Relaxed structures: ZrAg

In ZrAg, every Ag atom was replaced by S or Cu. Each began in the structure of ZrAg, and the atoms and the lattice relaxed within its symmetry.

ZrAg (P4/nmm), relaxed in PBEsol (VASP):
{"group": "P4/nmm", "origin": 2, "cell": {"a": 3.445, "c": 6.529}, "sites": [["Ag", "2c", 0.25, 0.25, 0.3867], ["Zr", "2c", 0.25, 0.25, 0.8556]]}

ZrCu (P4/nmm), relaxed in PBEsol (VASP):
{"group": "P4/nmm", "origin": 2, "cell": {"a": 3.259, "c": 6.356}, "sites": [["Cu", "2c", 0.25, 0.25, 0.4047], ["Zr", "2c", 0.25, 0.25, 0.8395]]}

ZrCu (P4/nmm), held on the lattice of ZrAg, relaxed in PBEsol (VASP):
{"group": "P4/nmm", "origin": 2, "cell": {"a": 3.445, "c": 6.529}, "sites": [["Cu", "2c", 0.25, 0.25, 0.4003], ["Zr", "2c", 0.25, 0.25, 0.8393]]}
